SrCoAsO2 (P4/mmm)

This crystal was modelled from SrCoNO2 (P4/mmm; itself made from SrCoO3 by substitution) by replacing N by As.

How was it computed?
Quantum ESPRESSO relaxed the cell in PBEsol, with GBRV 1.5 ultrasoft PBEsol pseudopotentials, cutoffs of 40 Ry for the orbitals and 320 Ry for the density, and Gaussian smearing of 0.1 eV. That geometry also served for SCAN (VASP). A copy was also relaxed with the machine-learned potential PET-OMat-S.

Computing times, on virtual CPUs of a shared server
Method | k-points | One run
PBEsol (Quantum ESPRESSO) | 10×10×11 | 90 s on 6 CPUs
SCAN (VASP) | 10×10×11 | not given
PET-OMat-S | n/a | under 1 s on 1 CPU
One run is the wall time to compute the 5-atom cell from scratch, at fixed geometry with those k-points, plus any analysis of its bands, orbitals and charges, which differs between methods.

The cell's proportions changed by 28% as it relaxed. A machine-learned potential finds that this structure, once disturbed, distorts and gains at least 650 meV per atom. Relaxed with PBEsol (VASP) in place of PBEsol (Quantum ESPRESSO), this cell has proportions that differ by 3%, so its geometry is uncertain. The density of states is a broadened average over interpolated bands, and can be 20% or more from the value at the Fermi level itself. Bulk SrCoAsO2 was computed with parallel spins. At its relaxed geometry under PBEsol, one antiparallel start ends about 55 meV per magnetic atom higher, and no other order was tried.

Where are the atoms?
The crystal is tetragonal (P4/mmm). Its primitive cell in extended XYZ format, in Å:
5
Lattice="2.8624 0 2.8624 2.8624 0 -2.8624 0 4.4448 0" pbc="T T T"
As 0 2.222 0
O 1.431 0 -1.431
O 1.431 0 1.431
Co 0 0 0
Sr 2.862 2.222 0

What is known of its stability?
At 0 K, PET-OMat-S finds it unstable against strain.

What does the calculation predict?
Formation energy (eV/atom): PBEsol gives −0.716
Spin moment per atom (μB): PBEsol gives 0.40, SCAN gives 0.50
Volume per atom (Å³): PBEsol gives 14.57, PET-OMat-S gives 15.72
Density of states at E_F (states/eV per atom): PBEsol gives 1.05, SCAN gives 0.61

It has no band gap in PBEsol, and the states at the Fermi level are mainly Co d and O p. In VASP, PBEsol gives a spin moment per atom of 0.29 μB and a density of states at E_F of 0.94 states/eV per atom.